Crystal record: HfIrCu4 (F-43m)

The starting structure is a calculated one from the Alexandria database (agm001173890).

Our DFT code relaxed the cell in r2SCAN, with our DFT code's soft PAW datasets, plane waves to 500 eV, Gaussian smearing of 0.1 eV. A copy was also relaxed with PBEsol (our DFT code).

Computing times, on virtual CPUs of a shared AMD EPYC server
Method | k-points | One run
r2SCAN (our DFT code) | 9×9×9 | 41 s on 1 CPU
PBEsol (our DFT code) | 9×9×9 | 29 s on 1 CPU
SCAN (GPAW) | 9×9×9 | not given
HSE06 (our DFT code) | 7×7×7 | 53 s on 4 CPUs
sX-LDA (VASP) | 8×8×8 | not given
One run is the wall time to compute the 6-atom cell from scratch, at fixed geometry with those k-points, plus any analysis of its bands, orbitals and charges, which differs between methods. sX-LDA (VASP) takes its exact exchange from every second k-point along each axis.

The plasma energy is the unscreened one, from the bands' slopes on the Fermi surface, which was sampled on a fine grid of its own, and not on the k-mesh. It is not the plasmon's energy, which is shifted by transitions between bands. Among metals that have been measured, Drude fits to optical data mostly come within 10% of such values for simple and noble metals. They are up to about 40% lower for transition metals and their compounds, and lower still for strongly correlated ones. Spin-orbit coupling can matter with Hf and Ir: in tests on metals with 5d elements, it lowered the plasma energy by 5% typically and 17% at most. The resistivity is only the part that phonons cause in a perfect, ordered crystal, by the Boltzmann equation with harmonic phonons and no thermal expansion. In tests, half of 74 compounds measured 1.1 to 2 times r2SCAN's value, or 1.2 to 2.1 times PBEsol's, in part from their defects. A quarter measured more, carbides often several times as much, and a few about a third less than was computed. Spin-orbit coupling is left out, and can matter with Hf or Ir: in tests with Ta, W, Re, Ir and Pt, leaving it out put the resistivity 4 to 36% low.

The crystal is cubic, F-43m (No. 216), with a = 6.793 Å. Its sites are Cu 16e (0.125, 0.125, 0.625); Hf 4a (0, 0, 0); Ir 4c (1/4, 1/4, 1/4).

Formation energy (eV/atom): r2SCAN gives −0.298, PBEsol gives −0.276
Volume per atom (Å³): r2SCAN gives 13.06, PBEsol gives 12.89
Resistivity from phonons at 300 K (mean over directions), in μΩ cm: r2SCAN gives 36.0, PBEsol gives 32.5
Drude plasma energy (mean over directions), in eV: r2SCAN gives 3.55, PBEsol gives 3.58

It has no band gap in r2SCAN. It has none in HSE06 or sX-LDA either. SOGGA11 in the program VASP disagrees on the volume per atom, giving 14.05 Å³.

At 0 K, r2SCAN finds no imaginary vibration in a supercell of 162 atoms.